Relaxed structures: TiTaGe2

Biaxial strain was applied to TiTaGe2 in the (001) plane. Positive strain is tensile. Indices refer to the conventional cell of the ordered crystal (Pmm2). On the hexagonal axes of the simpler crystal in which Ti and Ta aren't told apart, (001) is of the type {10-10}. The atoms and the rest of the lattice relaxed, so that the only stress is the imposed one.

TiTaGe2 (Pmm2), +1.2% biaxial strain in the (001) plane, relaxed in PBEsol (VASP):
{"group": "Pmm2", "cell": {"a": 2.994, "b": 4.261, "c": 5.085}, "sites": [["Ge", "1b", 0, 0.5, 0.6272], ["Ge", "1d", 0.5, 0.5, 0.1395], ["Ta", "1a", 0, 0, 0.9663], ["Ti", "1c", 0.5, 0, 0.47]]}

TiTaGe2 (Pmm2), +2.4% biaxial strain in the (001) plane, relaxed in PBEsol (VASP):
{"group": "Pmm2", "cell": {"a": 3.03, "b": 4.311, "c": 5.026}, "sites": [["Ge", "1b", 0, 0.5, 0.6263], ["Ge", "1d", 0.5, 0.5, 0.1378], ["Ta", "1a", 0, 0, 0.9678], ["Ti", "1c", 0.5, 0, 0.4711]]}

TiTaGe2 (Pmm2), +3.6% biaxial strain in the (001) plane, relaxed in PBEsol (VASP):
{"group": "Pmm2", "cell": {"a": 3.065, "b": 4.362, "c": 4.965}, "sites": [["Ge", "1b", 0, 0.5, 0.6258], ["Ge", "1d", 0.5, 0.5, 0.1366], ["Ta", "1a", 0, 0, 0.9689], ["Ti", "1c", 0.5, 0, 0.4718]]}

TiTaGe2 (Pmm2), +3.6% biaxial strain in the (001) plane, other dimensions held, relaxed in PBEsol (VASP):
{"group": "Pmm2", "cell": {"a": 3.065, "b": 4.362, "c": 5.157}, "sites": [["Ge", "1b", 0, 0.5, 0.629], ["Ge", "1d", 0.5, 0.5, 0.1378], ["Ta", "1a", 0, 0, 0.9665], ["Ti", "1c", 0.5, 0, 0.4698]]}
